Relaxed structures from a DFT study of As on F's site in YOF (R-3m)

They can include metastable forms and reference structures, such as a clean host or a free molecule. Learned potentials proposed many of the starting structures, and made any amorphous part.

A periodic cell (AsF21O22Y22, charge -2), relaxed in r2SCAN:
66
Lattice="7.5924 -6.5752 0 -7.5924 -2.1917 6.2998 -1.8981 -7.6711 -6.2998" pbc="T T T"
F 0.054 -8.831 -5.621
Y 3.807 -13.167 -4.587
Y -1.868 -9.927 -4.583
Y 1.952 -9.89 -4.531
O -1.865 -7.702 -4.215
O 0.055 -10.98 -3.98
O 3.852 -11.001 -4.026
O 1.863 -7.727 -3.954
O -1.861 -9.929 -2.352
O 2.012 -9.935 -2.321
O 5.71 -9.865 -2.31
O -3.742 -6.604 -2.347
O 0.011 -6.563 -2.344
O 0.084 -13.143 -2.195
O 3.8 -6.593 -2.167
Y -1.843 -7.75 -1.958
Y 0.064 -10.966 -1.711
Y 3.861 -11.006 -1.718
Y -3.779 -10.949 -1.704
Y -5.636 -7.692 -1.711
Y 1.898 -7.71 -1.702
Y 5.696 -7.713 -1.656
Y -0.018 -4.414 -1.694
F 0.215 -8.897 -0.906
F -4.012 -8.929 -0.806
F -1.861 -12.018 -0.66
F -5.65 -12.055 -0.638
F 1.974 -12.078 -0.632
F -7.528 -8.769 -0.633
F 3.788 -8.828 -0.65
F 1.876 -5.531 -0.621
F -1.874 -5.097 -0.644
F -0.048 -2.242 -0.615
As -1.875 -7.662 0.577
F -1.837 -14.212 0.705
F 0.029 -10.946 0.723
F 5.641 -7.701 0.708
F 3.806 -4.404 0.727
F -3.766 -10.964 0.759
F -5.658 -7.686 0.755
F 1.901 -7.721 0.754
F -3.81 -4.393 0.795
F 0.059 -4.407 0.802
Y -7.54 -8.758 1.716
Y -1.864 -12.026 1.769
Y 3.78 -8.804 1.773
Y -5.669 -5.49 1.807
Y 1.912 -5.511 1.81
Y -3.782 -8.778 1.87
Y 0.019 -8.779 1.904
Y -1.893 -5.46 1.873
O -7.565 -6.575 2.322
O 3.818 -6.593 2.321
O -1.893 -3.225 2.345
O 1.918 -9.924 2.376
O -1.877 -9.952 2.481
O -3.894 -6.528 2.509
O 0.134 -6.528 2.513
O -3.853 -2.235 3.994
O -5.732 -5.477 4.146
O -1.879 -5.486 4.13
O 0.021 -8.781 4.163
Y -5.678 -3.31 4.63
Y -3.809 -6.578 4.657
Y 0.044 -6.56 4.661
F -1.881 -7.668 5.678

A periodic cell (AsF21O22Y22, charge +2), relaxed in r2SCAN:
66
Lattice="7.5924 -6.5752 0 -7.5924 -2.1917 6.2998 -1.8981 -7.6711 -6.2998" pbc="T T T"
F 0.009 -8.813 -5.637
Y 3.755 -13.149 -4.618
Y -1.856 -9.884 -4.607
Y 1.931 -9.891 -4.604
O 0.023 -10.993 -4.066
O 3.832 -11.008 -4.094
O -1.944 -7.673 -4.127
O 1.813 -7.721 -4.002
O 5.677 -9.698 -2.457
O -0.16 -13.259 -2.45
O 1.969 -9.942 -2.421
O -1.812 -9.821 -2.307
O -0.022 -6.679 -2.277
O -3.851 -6.554 -2.346
O -5.628 -9.805 -2.216
Y -1.972 -7.634 -1.939
Y 0.03 -11.007 -1.83
Y 3.806 -10.939 -1.789
Y -5.744 -7.646 -1.76
Y -3.725 -10.88 -1.663
Y 1.879 -7.769 -1.733
Y 5.704 -7.641 -1.689
Y -0.039 -4.422 -1.735
F -1.908 -5.428 -0.778
F -5.627 -12.06 -0.676
F 1.771 -12.089 -0.701
F -1.821 -12.004 -0.687
F -7.604 -8.767 -0.684
F 3.787 -8.801 -0.665
F 1.845 -5.551 -0.693
F 0.516 -9.188 -0.568
F -3.694 -8.7 -0.624
F -0.059 -2.262 -0.648
F -1.909 -14.24 0.581
F 5.668 -7.644 0.611
F -3.81 -4.433 0.617
F 3.76 -4.426 0.647
F -5.727 -7.682 0.682
F -3.737 -10.907 0.777
F 1.954 -7.665 0.817
F -0.063 -4.453 0.779
As -1.572 -7.73 0.855
F -0.004 -11.063 0.966
Y -1.901 -12.18 1.64
Y 1.906 -5.465 1.639
Y -7.624 -8.819 1.706
Y 0.449 -9.041 1.779
Y -4.028 -8.726 1.802
Y 3.886 -8.701 1.759
Y -5.716 -5.576 1.784
Y -2.098 -5.26 1.847
O -1.842 -9.247 1.931
O -0.396 -6.837 2.034
O -7.634 -6.693 2.328
O 3.79 -6.539 2.28
O -3.883 -6.547 2.406
O -5.385 -3.447 2.396
O -1.871 -3.155 2.35
O 0.094 -8.863 3.988
O -3.809 -8.832 4.015
O -1.872 -5.418 4.035
O -5.75 -5.527 4.088
Y -0.054 -6.645 4.548
Y -3.826 -6.59 4.598
Y -5.595 -3.334 4.651
F -1.907 -7.67 5.553

A periodic cell (AsF43O44Y44, charge -2), relaxed in r2SCAN:
132
Lattice="-1.8981 -1.0959 12.5995 -11.3886 2.1917 -6.2998 3.7962 -10.9587 -6.2998" pbc="T T T"
O -7.567 -8.792 -10.576
O -5.684 -7.618 -8.708
O -7.59 -4.323 -8.723
Y -7.493 -8.844 -8.337
Y -3.795 -8.771 -8.071
Y -5.711 -5.464 -8.051
F -1.925 -9.854 -6.989
F -3.81 -6.596 -7.011
F -9.457 -3.352 -6.975
F -7.575 -5.967 -6.883
As -7.636 -8.719 -5.835
F -3.814 -8.78 -5.603
F -0.017 -8.769 -5.626
F -1.919 -5.472 -5.614
F -7.583 -2.189 -5.638
F -9.419 1.048 -5.635
F -9.578 -5.469 -5.511
F -5.581 -5.451 -5.541
Y -1.901 -9.868 -4.558
Y 1.887 -9.858 -4.62
Y 0 -6.584 -4.554
Y -9.487 -3.303 -4.561
Y -5.666 -3.302 -4.568
Y -7.56 -0.027 -4.595
Y -5.699 -9.852 -4.482
Y -3.793 -6.58 -4.533
Y -7.596 -6.524 -4.48
O -1.884 -7.685 -3.998
O 1.886 -7.679 -4.03
O -3.765 -4.375 -3.968
O -7.58 -4.295 -3.98
O -9.477 -1.106 -4.037
O -5.647 -1.121 -4.044
O -5.59 -7.605 -3.852
O 1.963 -9.901 -2.372
O -11.424 -0.054 -2.408
O -7.508 -0.045 -2.383
O -1.877 -9.869 -2.277
O 0.018 -6.602 -2.278
O -9.5 -3.292 -2.288
O -5.676 -3.292 -2.282
O -1.867 -3.306 -2.264
O -3.799 0.011 -2.277
O -5.668 -9.866 -2.219
O -3.722 -6.556 -2.229
O -7.587 -6.541 -2.204
Y -9.484 -1.1 -1.772
Y -5.679 -1.104 -1.762
Y -9.512 -7.653 -1.692
Y -5.663 -7.652 -1.699
Y -1.867 -7.687 -1.718
Y 1.938 -7.699 -1.738
Y -7.588 -4.359 -1.724
Y -3.769 -4.385 -1.721
Y 0.019 -4.423 -1.729
Y -1.908 -1.111 -1.727
F -9.307 0.993 -0.995
F -7.586 -8.764 -0.685
F -3.762 -8.771 -0.663
F 0.051 -8.798 -0.711
F -5.67 -5.463 -0.667
F -9.521 -5.441 -0.698
F -7.596 -2.169 -0.7
F -3.8 -2.21 -0.709
F 0.008 -2.227 -0.687
F -1.86 -5.485 -0.648
F -1.943 -1.132 0.649
F -5.668 -7.665 0.692
F -1.878 -7.684 0.689
F -9.493 -7.613 0.686
F -7.607 -4.368 0.653
F -3.793 -4.393 0.681
F 0.026 -4.415 0.676
F -5.684 -1.092 0.654
F -9.483 -1.044 0.673
F -0.052 -10.907 0.761
Y -0.003 -2.252 1.647
Y -3.783 -8.77 1.738
Y -7.554 -8.738 1.65
Y -5.696 -5.472 1.724
Y -1.906 -5.491 1.744
Y -9.496 -5.449 1.695
Y -7.6 -2.173 1.717
Y -3.817 -2.203 1.697
Y -0.002 -8.767 1.787
Y -11.394 -2.177 1.754
O -7.58 -6.547 2.242
O -5.731 -3.304 2.241
O -1.913 -3.312 2.248
O -5.676 -9.867 2.26
O -1.928 -9.864 2.32
O -3.798 -6.579 2.288
O -0.028 -6.549 2.329
O -9.482 -3.242 2.252
O -7.534 -0.026 2.321
O -3.793 0.003 2.272
O -11.383 -0.108 2.438
O 1.785 -9.8 2.47
O -3.862 -2.234 3.889
O -3.798 -8.75 4.006
O -5.691 -5.472 4.001
O -1.929 -5.482 4.021
O -7.579 -2.205 4.003
O -0.075 -8.727 4.08
O -11.384 -2.26 4.058
Y -9.481 -3.303 4.545
Y -5.697 -3.29 4.54
Y -1.927 -3.287 4.548
Y -1.922 -9.854 4.576
Y -3.813 -6.574 4.572
Y -0.023 -6.554 4.581
Y -11.38 -0.025 4.599
Y -7.567 -0.012 4.571
Y -3.76 -0.02 4.559
F -0.022 -10.954 5.62
F -7.613 -4.408 5.6
F -3.794 -4.371 5.611
F 0 -4.357 5.599
F -9.446 -1.123 5.592
F -5.658 -1.113 5.611
F -1.945 -7.651 5.651
F -2.349 -1.377 5.66
F -5.693 -3.322 6.946
F -0.019 -6.564 6.985
F -7.568 -0.009 6.976
F -1.886 -3.371 7.06
Y -3.785 -4.398 8.049
Y -5.681 -1.096 8.034
Y -1.93 -1.11 8.11
O -1.9 -5.519 8.617
O -3.868 -2.242 8.621
O -1.918 -1.115 10.388

A periodic cell (AsF43O44Y44), relaxed in r2SCAN:
132
Lattice="-1.8981 -1.0959 12.5995 -11.3886 2.1917 -6.2998 3.7962 -10.9587 -6.2998" pbc="T T T"
O -7.596 -8.742 -10.415
O -5.649 -7.723 -8.675
O -7.588 -4.318 -8.638
Y -7.612 -8.696 -8.216
Y -3.798 -8.823 -8.042
Y -5.712 -5.504 -8.044
F -7.666 -6.445 -7.373
F -1.91 -9.887 -6.972
F -3.849 -6.613 -6.976
F -9.51 -3.311 -6.973
F -0.011 -8.77 -5.625
As -7.02 -8.42 -5.558
F -5.806 -5.473 -5.559
F -1.945 -5.499 -5.621
F -9.489 -5.433 -5.597
F -7.581 -2.184 -5.64
F -9.465 1.082 -5.623
F -3.769 -8.809 -5.502
Y -1.867 -9.879 -4.56
Y 1.868 -9.846 -4.613
Y -3.829 -6.607 -4.614
Y -0.031 -6.571 -4.577
Y -5.668 -3.277 -4.568
Y -9.528 -3.226 -4.566
Y -7.543 -0.02 -4.595
Y -7.81 -6.308 -4.359
O -5.852 -7.759 -4.115
O -1.907 -7.67 -4.01
O 1.881 -7.65 -4.038
O -3.794 -4.411 -4.019
O -9.493 -1.084 -4.035
O -5.621 -1.116 -4.042
O -7.614 -4.19 -3.923
O 1.847 -9.86 -2.376
O -3.891 -6.641 -2.363
O -7.503 -0.057 -2.397
O -5.626 -9.918 -2.255
O -1.86 -9.855 -2.263
O -0.039 -6.565 -2.31
O -9.516 -3.281 -2.269
O -5.661 -3.289 -2.268
O -1.901 -3.302 -2.295
O -11.349 0.044 -2.32
O -3.773 0.005 -2.28
O -7.6 -6.513 -2.194
Y -1.92 -7.677 -1.75
Y 1.875 -7.638 -1.786
Y -9.46 -1.098 -1.767
Y -9.536 -7.654 -1.677
Y -5.729 -7.718 -1.728
Y -3.803 -4.409 -1.75
Y -0.015 -4.4 -1.738
Y -7.585 -4.302 -1.658
Y -5.654 -1.102 -1.745
Y -1.884 -1.108 -1.737
F -7.576 -8.78 -0.704
F -3.789 -8.769 -0.676
F 0.026 -8.737 -0.671
F -5.662 -5.482 -0.668
F -1.95 -5.515 -0.714
F -9.501 -5.438 -0.663
F -7.573 -2.175 -0.678
F -3.753 -2.218 -0.691
F 0.004 -2.198 -0.693
F -9.103 0.784 -0.659
F 0.041 -10.95 0.697
F -5.686 -7.676 0.657
F -1.906 -7.666 0.685
F -9.483 -7.645 0.679
F -7.554 -4.389 0.703
F -3.774 -4.39 0.696
F -0.036 -4.382 0.664
F -9.456 -1.245 0.749
F -5.649 -1.154 0.66
F -1.898 -1.099 0.675
Y -7.551 -8.771 1.695
Y -3.789 -8.778 1.739
Y -9.487 -5.47 1.738
Y -5.668 -5.503 1.748
Y -1.909 -5.472 1.745
Y -3.767 -2.197 1.74
Y 0.005 -2.187 1.708
Y -0.048 -8.747 1.752
Y -7.521 -2.278 1.77
Y -11.392 -2.248 1.753
Y -9.35 0.735 1.841
O -5.661 -9.88 2.257
O -1.901 -9.865 2.301
O -7.58 -6.581 2.285
O -3.79 -6.593 2.298
O -0.015 -6.554 2.295
O -9.464 -3.296 2.3
O -5.632 -3.324 2.324
O -1.871 -3.281 2.302
O -3.796 -0.019 2.276
O 1.794 -9.78 2.404
O -11.367 -0.128 2.372
O -7.422 -0.138 2.36
O -3.805 -8.777 4.021
O -5.678 -5.504 4.021
O -1.907 -5.463 4.012
O -11.395 -2.252 4.044
O -3.741 -2.177 4.046
O -0.052 -8.732 4.061
O -7.544 -2.248 4.051
Y -1.916 -9.858 4.573
Y -3.796 -6.586 4.574
Y -0.015 -6.553 4.58
Y -9.472 -3.304 4.574
Y -5.647 -3.322 4.594
Y -1.854 -3.267 4.585
Y -11.375 -0.049 4.595
Y -7.512 -0.05 4.628
Y -3.766 0.009 4.58
F -0.002 -10.956 5.609
F -1.932 -7.655 5.636
F -7.557 -4.428 5.636
F -3.765 -4.399 5.623
F 0.003 -4.344 5.617
F -9.457 -1.108 5.604
F -5.648 -1.109 5.634
F -1.753 -0.993 5.672
F -0.015 -6.565 6.98
F -5.646 -3.3 6.985
F -1.892 -3.252 6.99
F -7.548 -0.014 6.985
Y -3.789 -4.376 8.037
Y -5.641 -1.101 8.046
Y -1.815 -1.054 8.099
O -1.917 -5.489 8.578
O -3.766 -2.191 8.615
O -1.865 -1.085 10.343

A periodic cell (AsF43O44Y44, charge +2), relaxed in r2SCAN:
132
Lattice="-1.8981 -1.0959 12.5995 -11.3886 2.1917 -6.2998 3.7962 -10.9587 -6.2998" pbc="T T T"
O -7.56 -8.782 -10.449
O -5.632 -7.623 -8.645
O -7.611 -4.336 -8.615
Y -7.295 -8.937 -8.307
Y -5.679 -5.422 -8.061
Y -3.743 -8.734 -8.032
F -1.901 -9.838 -6.979
F -3.818 -6.555 -6.987
F -9.507 -3.235 -7.008
F -7.655 -6.342 -6.899
F -9.471 1.095 -5.652
F -3.791 -8.761 -5.606
F 0.005 -8.759 -5.617
F -5.706 -5.451 -5.585
F -1.911 -5.487 -5.622
F -7.603 -2.179 -5.617
F -9.523 -5.365 -5.543
Y 1.916 -9.861 -4.645
Y -1.895 -9.841 -4.569
Y -3.817 -6.566 -4.586
Y -0.022 -6.561 -4.582
Y -5.695 -3.241 -4.552
Y -7.609 0.02 -4.561
Y -9.506 -3.253 -4.542
Y -7.54 -6.418 -4.418
O -5.777 -7.7 -4.06
O -1.908 -7.658 -4.013
O -3.818 -4.382 -4.009
O -9.498 -1.081 -4.012
O -5.728 -1.067 -3.98
O 1.876 -7.734 -3.95
O -7.589 -4.303 -3.948
O -5.695 -9.86 -2.281
O -1.953 -9.861 -2.307
O -3.847 -6.578 -2.327
O -0.029 -6.512 -2.319
O -9.501 -3.276 -2.268
O -5.693 -3.254 -2.271
O -1.926 -3.292 -2.282
O -11.39 -0.077 -2.332
O -7.64 0.036 -2.262
O -3.815 0.022 -2.264
O -7.58 -6.519 -2.232
O 2.111 -9.97 -2.104
Y -1.937 -7.643 -1.751
Y -0.031 -4.343 -1.76
Y -9.481 -7.661 -1.714
Y -5.693 -7.669 -1.728
Y 1.844 -7.49 -1.742
Y -3.821 -4.379 -1.731
Y -7.583 -4.329 -1.672
Y -9.486 -1.137 -1.72
Y -5.713 -1.069 -1.712
Y -1.96 -1.119 -1.691
F -0.082 -8.709 -0.812
F -7.597 -8.751 -0.71
F -3.801 -8.747 -0.686
F -9.507 -5.46 -0.68
F -5.689 -5.457 -0.673
F -1.932 -5.489 -0.697
F -7.585 -2.163 -0.66
F -3.82 -2.182 -0.67
F -0.02 -2.203 -0.683
F -9.556 1.154 -0.607
As 2.351 -10.094 -0.261
F -5.696 -7.653 0.661
F -1.883 -7.673 0.686
F -9.491 -7.635 0.677
F -7.606 -4.362 0.696
F -3.801 -4.366 0.692
F -0.017 -4.4 0.673
F -9.496 -1.079 0.683
F -5.666 -1.055 0.722
F -1.933 -1.099 0.689
F -0.092 -10.977 0.76
Y -3.785 -8.754 1.728
Y 0.005 -8.759 1.724
Y -7.534 -8.717 1.658
Y -9.499 -5.456 1.73
Y -5.686 -5.454 1.723
Y -1.914 -5.49 1.728
Y -0.013 -2.256 1.657
Y -11.403 -2.175 1.718
Y -7.593 -2.188 1.747
Y -3.804 -2.189 1.743
Y -9.428 1.063 1.765
O -11.405 0.096 2.237
O 2.004 -9.913 2.306
O -5.685 -9.845 2.281
O -1.902 -9.839 2.304
O -3.806 -6.571 2.286
O -0.018 -6.568 2.314
O -7.597 -6.544 2.274
O -9.506 -3.261 2.281
O -5.701 -3.276 2.292
O -1.913 -3.292 2.288
O -7.587 -0.001 2.298
O -3.735 0.064 2.361
O -3.791 -8.75 4.013
O 0.037 -8.786 3.982
O -5.697 -5.466 4.001
O -1.913 -5.479 4.013
O -7.601 -2.182 4.011
O -3.827 -2.185 4.002
O -11.406 -2.139 3.979
Y -1.893 -9.843 4.56
Y -3.803 -6.566 4.561
Y -0.009 -6.581 4.565
Y -5.715 -3.29 4.569
Y -1.93 -3.327 4.554
Y -9.498 -3.245 4.558
Y -11.389 0.013 4.574
Y -7.619 0.001 4.586
Y -3.958 -0.028 4.571
F -0.003 -10.944 5.646
F -1.885 -7.671 5.604
F -7.606 -4.377 5.609
F -3.814 -4.376 5.615
F -0.024 -4.391 5.63
F -9.496 -1.091 5.611
F -5.719 -1.088 5.614
F -2.08 -1.144 5.705
F -0.014 -6.596 7.015
F -5.721 -3.264 6.992
F -1.931 -3.285 7.012
F -7.595 0.009 6.988
Y -3.833 -4.404 8.033
Y -5.739 -1.082 8.067
Y -2.009 -1.205 8.177
O -1.913 -5.46 8.573
O -3.865 -2.228 8.642
O -1.944 -1.12 10.37

A periodic cell (AsF43O44Y44, charge +4), relaxed in r2SCAN:
132
Lattice="-1.8981 -1.0959 12.5995 -11.3886 2.1917 -6.2998 3.7962 -10.9587 -6.2998" pbc="T T T"
O -7.574 -8.756 -10.382
O -5.703 -7.681 -8.596
O -7.581 -4.396 -8.573
Y -7.585 -8.764 -8.179
Y -3.778 -8.757 -8.039
Y -5.679 -5.472 -8.035
F -3.83 -6.605 -6.96
F -9.485 -3.198 -7.019
F -1.925 -9.839 -6.938
F -7.573 -6.537 -6.883
F -9.471 1.142 -5.667
F 0.046 -8.789 -5.628
F -1.868 -5.526 -5.641
F -7.597 -2.107 -5.64
F -3.765 -8.767 -5.476
F -5.662 -5.461 -5.463
F -9.507 -5.403 -5.529
As -7.576 -8.742 -5.252
Y -3.674 -6.536 -4.65
Y -1.759 -9.885 -4.552
Y 1.922 -9.858 -4.596
Y 0.05 -6.619 -4.567
Y -7.596 -6.068 -4.559
Y -9.56 -3.154 -4.573
Y -7.616 0.02 -4.553
Y -5.645 -3.17 -4.54
O -8.959 -7.953 -4.394
O -6.204 -7.963 -4.388
O -1.85 -7.665 -4.02
O 1.938 -7.688 -4.018
O -3.769 -4.402 -4.003
O -7.61 -4.086 -3.951
O -9.527 -1.034 -4.01
O -5.727 -1.049 -3.962
O -3.949 -6.69 -2.462
O -5.616 -9.901 -2.366
O -7.581 -6.479 -2.372
O -1.841 -9.85 -2.264
O 1.937 -9.859 -2.297
O 0.022 -6.592 -2.285
O -5.671 -3.261 -2.256
O -1.879 -3.333 -2.269
O -9.53 -3.239 -2.279
O -11.405 0.029 -2.3
O -7.624 0.016 -2.263
O -3.824 0.032 -2.242
Y -1.901 -7.683 -1.771
Y 1.915 -7.663 -1.751
Y 0.002 -4.385 -1.765
Y -9.437 -7.686 -1.688
Y -5.723 -7.694 -1.685
Y -3.82 -4.402 -1.735
Y -7.594 -4.282 -1.665
Y -9.515 -1.063 -1.735
Y -5.713 -1.069 -1.675
Y -1.963 -1.145 -1.662
F -7.578 -8.761 -0.765
F -1.974 -5.546 -0.757
F -3.806 -8.76 -0.693
F 0.05 -8.776 -0.671
F -9.474 -5.487 -0.707
F -5.679 -5.515 -0.699
F -3.776 -2.222 -0.69
F 0.038 -2.177 -0.699
F -7.624 -2.161 -0.63
F -9.486 1.093 -0.57
F -9.427 -7.668 0.627
F -5.718 -7.692 0.636
F -0.049 -4.367 0.642
F -1.907 -7.672 0.658
F -7.555 -4.406 0.688
F -3.796 -4.392 0.678
F -5.627 -1.134 0.68
F -1.902 -1.1 0.675
F -0.017 -10.931 0.828
F -9.485 -1.135 0.827
Y -0.127 -8.673 1.635
Y -11.361 -2.362 1.65
Y -7.563 -8.754 1.746
Y -3.818 -8.757 1.741
Y -9.453 -5.513 1.747
Y -1.93 -5.454 1.715
Y -0.031 -2.182 1.705
Y -5.665 -5.496 1.75
Y -7.507 -2.309 1.786
Y -3.784 -2.207 1.751
Y -9.062 0.847 1.76
O -11.376 0.629 1.877
O -5.694 -9.852 2.305
O -1.926 -9.819 2.293
O -7.563 -6.582 2.31
O -3.793 -6.588 2.285
O -0.042 -6.542 2.263
O -9.47 -3.344 2.3
O -5.649 -3.332 2.331
O -1.896 -3.287 2.298
O -3.732 -0.011 2.315
O -7.341 -0.149 2.366
O 0.182 -8.854 3.827
O -11.377 -2.009 3.839
O -3.789 -8.767 4.028
O -5.665 -5.499 4.041
O -1.883 -5.483 4.003
O -3.776 -2.189 4.04
O -7.563 -2.241 4.068
Y 0.026 -6.591 4.513
Y -1.876 -9.861 4.552
Y -3.763 -6.58 4.554
Y -9.468 -3.279 4.571
Y -5.658 -3.319 4.615
Y -1.894 -3.302 4.553
Y -11.373 0.034 4.636
Y -7.5 -0.046 4.646
Y -3.756 0 4.569
F 0.052 -10.936 5.596
F -1.789 -7.721 5.558
F -0.009 -4.347 5.633
F -9.502 -1.062 5.593
F -7.612 -4.44 5.66
F -3.751 -4.381 5.669
F -5.644 -1.071 5.671
F -1.902 -1.098 5.728
F 0.037 -6.594 6.957
F -5.732 -3.285 6.977
F -7.613 0.003 6.997
F -1.88 -3.315 7.141
Y -3.814 -4.472 8.056
Y -2.301 -1.327 8.057
Y -5.801 -1.065 8.076
O -1.87 -5.544 8.576
O -4.027 -2.319 8.662
O -1.943 -1.133 10.234

A periodic cell (AsF43O44Y44, charge -1, atomic moments summing to 0.7 μB), relaxed in r2SCAN:
132
Lattice="-1.8981 -1.0959 12.5995 -11.3886 2.1917 -6.2998 3.7962 -10.9587 -6.2998" pbc="T T T"
O -7.621 -8.767 -10.554
O -5.712 -7.721 -8.679
O -7.596 -4.366 -8.628
Y -7.683 -8.752 -8.346
Y -3.808 -8.794 -8.059
Y -5.718 -5.52 -8.041
F -7.611 -6.473 -7.119
F -1.937 -9.862 -6.98
F -3.835 -6.604 -6.993
F -9.483 -3.31 -6.97
As -7.572 -8.832 -5.77
F -0.032 -8.749 -5.63
F -9.462 -5.492 -5.57
F -5.722 -5.506 -5.576
F -1.928 -5.468 -5.611
F -7.576 -2.215 -5.626
F -9.444 1.064 -5.632
F -3.753 -8.727 -5.527
Y 1.841 -9.828 -4.651
Y -1.891 -9.849 -4.56
Y -0.009 -6.542 -4.563
Y -9.486 -3.293 -4.555
Y -5.688 -3.303 -4.565
Y -7.569 -0.027 -4.596
Y -3.787 -6.572 -4.526
Y -5.559 -9.859 -4.44
Y -7.588 -6.537 -4.416
O -1.873 -7.653 -3.98
O 1.878 -7.633 -4.047
O -3.798 -4.378 -3.992
O -7.593 -4.328 -3.955
O -9.474 -1.113 -4.043
O -5.656 -1.129 -4.041
O -5.593 -7.61 -3.84
O 1.844 -9.815 -2.419
O -11.349 0.008 -2.393
O -7.53 -0.042 -2.397
O -1.896 -9.844 -2.279
O 0.01 -6.557 -2.285
O -9.504 -3.276 -2.273
O -5.693 -3.29 -2.279
O -1.896 -3.301 -2.272
O -3.819 0.016 -2.27
O -5.642 -9.877 -2.203
O -7.593 -6.546 -2.2
O -3.735 -6.546 -2.222
Y -9.479 -1.072 -1.75
Y -5.653 -7.653 -1.673
Y -1.87 -7.661 -1.712
Y 1.903 -7.668 -1.747
Y -9.527 -7.633 -1.67
Y -3.789 -4.381 -1.716
Y 0.006 -4.384 -1.732
Y -7.599 -4.346 -1.698
Y -5.699 -1.098 -1.749
Y -1.943 -1.12 -1.691
F -7.587 -8.761 -0.683
F 0.029 -8.779 -0.672
F -5.684 -5.466 -0.656
F -1.867 -5.468 -0.652
F -9.521 -5.441 -0.678
F -7.602 -2.171 -0.681
F -3.819 -2.212 -0.698
F -0.002 -2.211 -0.687
F -9.09 0.875 -0.674
F -3.763 -8.763 -0.649
F 0.026 -10.987 0.708
F -5.683 -7.67 0.706
F -1.882 -7.667 0.701
F -9.506 -7.614 0.684
F -7.618 -4.385 0.681
F -3.794 -4.395 0.695
F 0.009 -4.397 0.683
F -5.698 -1.108 0.667
F -1.964 -1.125 0.656
F -9.496 -1.126 0.755
Y -7.567 -8.769 1.675
Y -3.785 -8.768 1.741
Y -9.501 -5.456 1.73
Y -5.707 -5.491 1.741
Y -1.901 -5.488 1.738
Y -7.604 -2.201 1.738
Y -3.836 -2.213 1.718
Y 0.008 -2.236 1.664
Y -11.387 -2.146 1.742
Y 0.004 -8.753 1.766
O -5.674 -9.869 2.258
O -1.897 -9.868 2.295
O -7.6 -6.584 2.28
O -3.799 -6.58 2.294
O 0.002 -6.564 2.304
O -9.5 -3.28 2.301
O -5.739 -3.327 2.26
O -1.904 -3.294 2.268
O -7.501 -0.046 2.345
O -3.818 -0.009 2.258
O -11.388 -0.02 2.387
O 1.801 -9.8 2.456
O -3.888 -2.243 3.933
O -3.799 -8.761 4.006
O -5.7 -5.504 4.01
O -1.916 -5.487 4
O -11.388 -2.208 4.035
O -7.588 -2.217 4.026
O -0.067 -8.72 4.07
Y -1.909 -3.275 4.532
Y -3.809 -0.014 4.529
Y -1.925 -9.847 4.568
Y -3.807 -6.579 4.573
Y -0.02 -6.545 4.583
Y -9.491 -3.303 4.566
Y -5.71 -3.321 4.555
Y -11.376 -0.004 4.593
Y -7.55 -0.027 4.607
F -2.056 -1.173 5.272
F -0.039 -10.942 5.611
F -1.939 -7.642 5.646
F -7.601 -4.435 5.616
F -3.78 -4.386 5.611
F -0.031 -4.321 5.605
F -9.464 -1.128 5.606
F -5.675 -1.099 5.625
F -0.015 -6.524 6.978
F -5.688 -3.311 6.952
F -1.934 -3.211 7.009
F -7.576 -0.01 6.989
Y -3.807 -4.383 8.038
Y -5.702 -1.104 8.04
Y -2.008 -1.084 8.201
O -1.906 -5.455 8.588
O -3.883 -2.231 8.653
O -1.937 -1.103 10.41
